Relaxed structures: TiSe

In TiSe, one Se atom in 18 was replaced by S, Te or I. All runs used one cell of 36 atoms, in which the atoms and the lattice relaxed.

S substituting for Se in TiSe (P63/mmc), 1 in 18, relaxed in r2SCAN:
{"group": "R3m", "cell": {"a": 10.269, "c": 20.157}, "sites": [["S", "3a", 0, 0, 0.6942], ["Se", "3a", 0, 0, 0.0268], ["Se", "3a", 0, 0, 0.3623], ["Se", "9b", 0.1093, 0.5547, 0.1921], ["Se", "9b", 0.1096, 0.5548, 0.8628], ["Se", "9b", 0.1107, 0.5553, 0.5285], ["Se", "18c", 0.0011, 0.3318, 0.6944], ["Ti", "9b", 0.2081, 0.1041, 0.6123], ["Ti", "9b", 0.2088, 0.1044, 0.7759], ["Ti", "9b", 0.2192, 0.1096, 0.1116], ["Ti", "9b", 0.2196, 0.4392, 0.1107], ["Ti", "9b", 0.2209, 0.4417, 0.611], ["Ti", "9b", 0.2217, 0.1109, 0.2786]]}

S substituting for Se in TiSe (P63/mmc), 1 in 18, relaxed in PBEsol:
{"group": "R3m", "cell": {"a": 10.052, "c": 20.197}, "sites": [["S", "3a", 0, 0, 0.6943], ["Se", "3a", 0, 0, 0.0277], ["Se", "3a", 0, 0, 0.3613], ["Se", "9b", 0.1094, 0.5547, 0.8622], ["Se", "9b", 0.1096, 0.5548, 0.1931], ["Se", "9b", 0.111, 0.222, 0.8614], ["Se", "18c", 0.0008, 0.3324, 0.6944], ["Ti", "9b", 0.2125, 0.1063, 0.6125], ["Ti", "9b", 0.2132, 0.1066, 0.7759], ["Ti", "9b", 0.2212, 0.1106, 0.1115], ["Ti", "9b", 0.2213, 0.4426, 0.1108], ["Ti", "9b", 0.2218, 0.4435, 0.6111], ["Ti", "9b", 0.2219, 0.4438, 0.9448]]}

S substituting for Se in TiSe (P63/mmc), 1 in 18, relaxed in HSE06:
{"group": "R3m", "cell": {"a": 10.087, "c": 20.277}, "sites": [["S", "3a", 0, 0, 0.6942], ["Se", "3a", 0, 0, 0.0271], ["Se", "3a", 0, 0, 0.362], ["Se", "9b", 0.1094, 0.5547, 0.1928], ["Se", "9b", 0.1094, 0.5547, 0.8623], ["Se", "9b", 0.1106, 0.5553, 0.5282], ["Se", "18c", 0.0008, 0.3322, 0.6945], ["Ti", "9b", 0.2099, 0.105, 0.6125], ["Ti", "9b", 0.2102, 0.1051, 0.7759], ["Ti", "9b", 0.2194, 0.1097, 0.1114], ["Ti", "9b", 0.2204, 0.1102, 0.2783], ["Ti", "9b", 0.2208, 0.4417, 0.1108], ["Ti", "9b", 0.2214, 0.4429, 0.6111]]}

Te substituting for Se in TiSe (P63/mmc), 1 in 18, relaxed in r2SCAN:
{"group": "R3m", "cell": {"a": 10.347, "c": 20.283}, "sites": [["Se", "3a", 0, 0, 0.3623], ["Se", "3a", 0, 0, 0.6938], ["Se", "9b", 0.1097, 0.2194, 0.525], ["Se", "9b", 0.1105, 0.221, 0.8653], ["Se", "9b", 0.1108, 0.5554, 0.8597], ["Se", "18c", 0.0044, 0.3344, 0.3611], ["Te", "3a", 0, 0, 0.0273], ["Ti", "9b", 0.2118, 0.4236, 0.6104], ["Ti", "9b", 0.214, 0.4281, 0.7794], ["Ti", "9b", 0.2147, 0.1074, 0.2777], ["Ti", "9b", 0.2152, 0.1076, 0.779], ["Ti", "9b", 0.2207, 0.4415, 0.1101], ["Ti", "9b", 0.2208, 0.1104, 0.61]]}

Te substituting for Se in TiSe (P63/mmc), 1 in 18, relaxed in PBEsol:
{"group": "R3m", "cell": {"a": 10.126, "c": 20.33}, "sites": [["Se", "3a", 0, 0, 0.0279], ["Se", "3a", 0, 0, 0.3611], ["Se", "9b", 0.1097, 0.2194, 0.1925], ["Se", "9b", 0.1101, 0.2202, 0.5304], ["Se", "9b", 0.1106, 0.5553, 0.5271], ["Se", "18c", 0.0032, 0.3343, 0.0278], ["Te", "3a", 0, 0, 0.6943], ["Ti", "9b", 0.2147, 0.4294, 0.2765], ["Ti", "9b", 0.216, 0.432, 0.4464], ["Ti", "9b", 0.219, 0.1095, 0.4452], ["Ti", "9b", 0.2196, 0.1098, 0.9444], ["Ti", "9b", 0.2208, 0.1104, 0.2771], ["Ti", "9b", 0.2216, 0.4433, 0.777]]}

Te substituting for Se in TiSe (P63/mmc), 1 in 18, relaxed in HSE06:
{"group": "R3m", "cell": {"a": 10.161, "c": 20.409}, "sites": [["Se", "3a", 0, 0, 0.3621], ["Se", "3a", 0, 0, 0.694], ["Se", "9b", 0.1097, 0.2194, 0.5254], ["Se", "9b", 0.1104, 0.2208, 0.8645], ["Se", "9b", 0.1111, 0.2222, 0.1934], ["Se", "18c", 0.0035, 0.3341, 0.3611], ["Te", "3a", 0, 0, 0.0271], ["Ti", "9b", 0.2126, 0.4253, 0.6101], ["Ti", "9b", 0.2152, 0.4304, 0.7795], ["Ti", "9b", 0.2165, 0.1083, 0.2778], ["Ti", "9b", 0.2169, 0.1084, 0.7787], ["Ti", "9b", 0.2207, 0.4414, 0.1103], ["Ti", "9b", 0.2217, 0.1108, 0.6103]]}

I substituting for Se in TiSe (P63/mmc), 1 in 18, relaxed in r2SCAN:
{"group": "R3m", "cell": {"a": 10.357, "c": 20.318}, "sites": [["I", "3a", 0, 0, 0.0267], ["Se", "3a", 0, 0, 0.3635], ["Se", "3a", 0, 0, 0.6934], ["Se", "9b", 0.1092, 0.2183, 0.5232], ["Se", "9b", 0.1101, 0.2201, 0.8679], ["Se", "9b", 0.1109, 0.2218, 0.1922], ["Se", "18c", 0.006, 0.3352, 0.3611], ["Ti", "9b", 0.2061, 0.4122, 0.61], ["Ti", "9b", 0.2098, 0.4195, 0.7805], ["Ti", "9b", 0.2107, 0.1054, 0.2779], ["Ti", "9b", 0.2116, 0.1058, 0.7796], ["Ti", "9b", 0.2187, 0.4374, 0.1094], ["Ti", "9b", 0.2194, 0.1097, 0.6092]]}

I substituting for Se in TiSe (P63/mmc), 1 in 18, relaxed in PBEsol:
{"group": "R3m", "cell": {"a": 10.117, "c": 20.362}, "sites": [["I", "3a", 0, 0, 0.6938], ["Se", "3a", 0, 0, 0.028], ["Se", "3a", 0, 0, 0.3611], ["Se", "9b", 0.1094, 0.2188, 0.1921], ["Se", "9b", 0.1099, 0.2199, 0.5308], ["Se", "9b", 0.1108, 0.5554, 0.5271], ["Se", "18c", 0.0037, 0.3349, 0.0278], ["Ti", "9b", 0.2128, 0.4256, 0.2759], ["Ti", "9b", 0.2151, 0.4301, 0.4472], ["Ti", "9b", 0.2183, 0.1091, 0.4454], ["Ti", "9b", 0.2196, 0.1098, 0.9445], ["Ti", "9b", 0.2203, 0.1101, 0.2769], ["Ti", "9b", 0.221, 0.442, 0.7768]]}

I substituting for Se in TiSe (P63/mmc), 1 in 18, relaxed in HSE06:
{"group": "R3m", "cell": {"a": 10.19, "c": 20.414}, "sites": [["I", "3a", 0, 0, 0.0279], ["Se", "3a", 0, 0, 0.3626], ["Se", "3a", 0, 0, 0.6934], ["Se", "9b", 0.1091, 0.2183, 0.5241], ["Se", "9b", 0.1099, 0.2197, 0.8676], ["Se", "9b", 0.1111, 0.2222, 0.1918], ["Se", "18c", 0.0055, 0.3344, 0.3611], ["Ti", "9b", 0.2067, 0.4135, 0.6102], ["Ti", "9b", 0.2088, 0.4176, 0.7801], ["Ti", "9b", 0.2109, 0.1055, 0.2775], ["Ti", "9b", 0.2131, 0.1065, 0.7796], ["Ti", "9b", 0.2205, 0.4411, 0.1096], ["Ti", "9b", 0.2211, 0.1106, 0.6094]]}
